Relaxed structures: WMo

In WMo, every W atom was replaced by Nb or Ta. Each began in the structure of WMo, and the atoms and the lattice relaxed within its symmetry.

TaMo (Pm-3m), relaxed in AM05 (SIESTA):
{"group": "Pm-3m", "cell": {"a": 3.198}, "sites": [["Mo", "1a", 0, 0, 0], ["Ta", "1b", 0.5, 0.5, 0.5]]}

TaMo (Pm-3m), held on the lattice of WMo, relaxed in PBEsol (VASP):
{"group": "Pm-3m", "cell": {"a": 3.144}, "sites": [["Mo", "1a", 0, 0, 0], ["Ta", "1b", 0.5, 0.5, 0.5]]}

TaMo (Pm-3m), held on the lattice of WMo, relaxed in MS2 (GPAW):
{"group": "Pm-3m", "cell": {"a": 3.145}, "sites": [["Mo", "1a", 0, 0, 0], ["Ta", "1b", 0.5, 0.5, 0.5]]}

TaMo (Pm-3m), held on the lattice of WMo, relaxed in AM05 (SIESTA):
{"group": "Pm-3m", "cell": {"a": 3.144}, "sites": [["Mo", "1a", 0, 0, 0], ["Ta", "1b", 0.5, 0.5, 0.5]]}
